Computed properties of KSbSSe (Cm)

This crystal was derived from KBiSSe (R3m) by rearranging the S and Se atoms into a pattern of space group Cm, then replacing Bi by Sb.

Method
The geometry is from PBEsol (GPAW, 550 eV cutoff) under symmetry constraints. Single-point runs followed with G0W0@PBEsol (VASP).

Computing times, on virtual CPUs of a shared Intel Xeon server
Method | k-points | One run
PBEsol (GPAW) | 4×4×4 | 4.6 min on 6 CPUs
r2SCAN (VASP) | 4×4×4 | not given
TM (VASP) | 4×4×4 | not given
r2SCAN0 (VASP) | 2×2×2 | not given
HSE06 (VASP) | 2×2×2 | not given
G0W0@PBEsol (VASP) | 2×2×2 | not given
evGW0@PBEsol (VASP) | 2×2×2 | not given
One run is the wall time to compute the 16-atom cell from scratch, at fixed geometry with those k-points, plus any analysis of its bands, orbitals and charges, which differs between methods.

The G0W0@PBEsol k-mesh misses a band edge, which was reached by a step of 0.08 eV along the PBEsol bands. Spin-orbit coupling is left out of the properties listed below, though the crystal holds Sb. The formation energy's elemental references include the S8 molecule.

Properties
Method | Band gap (eV) | Formation energy (eV/atom) | Volume per atom (Å³) | Harmonic-mean electron mass (m_e)
PBEsol | 0.82 | −0.705 | 27.10 | 0.212
G0W0@PBEsol | 1.46 | n/a | n/a | n/a

In PBEsol the gap is indirect; the valence edge is mainly Se p, S p and Sb s; the conduction edge is mainly Sb p. The self-consistent evGW0@PBEsol in the program VASP gives a band gap of 1.51 eV. r2SCAN0 typically makes a semiconductor's gap 0.7 eV too wide. The hybrid r2SCAN0 in the program VASP disagrees on the band gap, giving 2.27 eV. The machine-learned potential PET-MAD-S 1.6 has no result, as it relaxes the crystal to another structure.

Structure
data_KSbSSe
_symmetry_space_group_name_H-M 'Cm'
_symmetry_Int_Tables_number 8
_cell_length_a 14.265
_cell_length_b 8.158
_cell_length_c 8.851
_cell_angle_alpha 90
_cell_angle_beta 122.65
_cell_angle_gamma 90
loop_
_atom_site_label
_atom_site_fract_x
_atom_site_fract_y
_atom_site_fract_z
S1 0.4799 0.2504 0.705
S2 0.2492 0 0.7088
Se1 0.739 0 0.7191
K1 0.2442 0.2459 0.9925
K2 0.9987 0 0.9935
K3 0.5061 0 0.9977
S3 0.7746 0 0.3003
Se2 0.2628 0 0.2878
Se3 0.0087 0.2508 0.2883
Sb1 0.9869 0 0.4923
Sb2 0.4994 0 0.4984
Sb3 0.2589 0.2427 0.5153